Crystal record: NaCdP (P63/mmc)

This crystal was built from KCdP (P63/mmc) by replacing K by Na.

How was it computed?
HSE06: hybrid DFT (VASP), gave the structure
r2SCAN: meta-GGA DFT (VASP), relaxed for itself
PET-OMat-S: machine-learned potential, relaxed for itself

Computing times, on virtual CPUs of a shared Intel Xeon server
Method | k-points | One run
HSE06 (VASP) | 4×4×2 | not given
r2SCAN (VASP) | 7×7×3 | not given
TPSS (Quantum ESPRESSO) | 7×7×3 | 4.2 min on 2 CPUs
B3LYP (Quantum ESPRESSO) | 4×4×2 | 4.9 min on 16 CPUs
PET-OMat-S | n/a | under 1 s on 1 CPU
One run is the wall time to compute the 6-atom cell from scratch, at fixed geometry with those k-points, plus any analysis of its bands, orbitals and charges, which differs between methods. Semilocal runs correct the energies, forces and stresses of HSE06 (VASP) for a coarse k-mesh, and a single run's time leaves them out.

A machine-learned potential finds that this structure, once disturbed, distorts and gains at least 59 meV per atom. The formation energy's elemental references include orthorhombic P. The HSE06 k-mesh is coarse, which can put its gap about 0.05 eV off.

Where are the atoms?
data_NaCdP
_symmetry_space_group_name_H-M 'P63/mmc'
_symmetry_Int_Tables_number 194
_cell_length_a 4.366
_cell_length_b 4.366
_cell_length_c 8.306
_cell_angle_alpha 90
_cell_angle_beta 90
_cell_angle_gamma 120
loop_
_atom_site_label
_atom_site_fract_x
_atom_site_fract_y
_atom_site_fract_z
P1 0.6667 0.3333 0.25
Na1 0 0 0
Cd1 0.3333 0.6667 0.25

What does the calculation predict?
Band gap (eV): HSE06 gives 1.04, r2SCAN gives 0.80
Formation energy (eV/atom): HSE06 gives −0.326, r2SCAN gives −0.392, PET-OMat-S gives −0.281
Volume per atom (Å³): HSE06 gives 22.85, r2SCAN gives 22.44, PET-OMat-S gives 23.92
Bulk modulus (GPa): PET-OMat-S gives 30

In HSE06 the gap is direct; the valence edge is mainly P p; the conduction edge is mainly P s and Cd s. All-electron PBEsol in the program FLEUR disagrees on the band gap, giving 0.21 eV. PBEsol in the program Quantum ESPRESSO disagrees on the band gap, giving 0.27 eV.

What is known of its stability?
At 0 K, PBEsol in the program Quantum ESPRESSO finds it unstable, with imaginary vibration at the zone centre (down to 49i cm⁻¹), though GAM in the program VASP finds no imaginary vibration at the zone centre.